Trigonal TePCl from first principles

This crystal was built from TeAsI (P3m1) by replacing I by Cl, then replacing As by P.

How was it computed?
HSE06+D3: hybrid DFT (VASP), gave the structure
r2SCAN+D3(BJ): meta-GGA DFT (VASP), relaxed for itself
RPA@r2SCAN: random-phase approximation (VASP), at the HSE06+D3 geometry

Computing times, on virtual CPUs of a shared AMD EPYC server
Method | k-points | One run
HSE06+D3 (VASP) | 5×5×3 | not given
r2SCAN+D3(BJ) (VASP) | 9×9×5 | not given
r2SCAN-L (VASP) | 9×9×5 | not given
GLLB-SC (GPAW) | 9×9×5 | 44 s on 2 CPUs
DD-PBE0 (VASP) | 5×5×3 | not given
RPA@r2SCAN (VASP) | n/a | not given
One run is the wall time to compute the 3-atom cell from scratch, at fixed geometry with those k-points, plus any analysis of its bands, orbitals and charges, which differs between methods. One run of DD-PBE0 (VASP) leaves out the run for its permittivity. Semilocal runs correct the energies, forces and stresses of HSE06+D3 (VASP) for a coarse k-mesh, and a single run's time leaves them out. The RPA's time for a cell covers about twenty starts of its program, on the primitive cell and several k-meshes, which count as one run.

Spin-orbit coupling is left out of the properties listed below, though the crystal holds Te. The formation energy's elemental references include orthorhombic P. The RPA's numerical error is about 5 meV per atom in a crystal with a clear gap and 15 in one without, or at times three times that, so it doesn't resolve smaller differences. HSE06+D3 (VASP): In tests on layered crystals, this functional mostly had a layer's own lattice within 1%, but put the layers 2 to 3% too far apart. The HSE06+D3 k-mesh is coarse, which can put its gap about 0.05 eV off.

Where are the atoms?
The crystal is trigonal (P3m1). Its primitive cell in fractional coordinates:
a, b, c = 3.743, 3.743, 6.086 Å; α, β, γ = 90°, 90°, 120°
P 0 0 0.9854
Te 0.3333 0.6667 0.2335
Cl 0.6667 0.3333 0.7281

What does the calculation predict?
Property | Method and value
Band gap (eV) | HSE06+D3 gives 1.66, r2SCAN+D3(BJ) gives 1.13
Formation energy (eV/atom) | r2SCAN+D3(BJ) gives −0.192, RPA@r2SCAN gives −0.144
Volume per atom (Å³) | HSE06+D3 gives 24.61, r2SCAN+D3(BJ) gives 24.66
Bulk modulus (GPa) | HSE06+D3 gives 29, r2SCAN+D3(BJ) gives 36

Local-orbital PBEsol+D3 in the program SIESTA disagrees on the formation energy, giving −0.374 eV/atom.

What is known of its stability?
At 0 K, rev-vdW-DF2 in the program VASP finds no imaginary vibration at the zone centre, though the machine-learned potential MACE-MPA-0+D3(BJ) finds it unstable, with imaginary vibration at the zone centre (down to 34i cm⁻¹).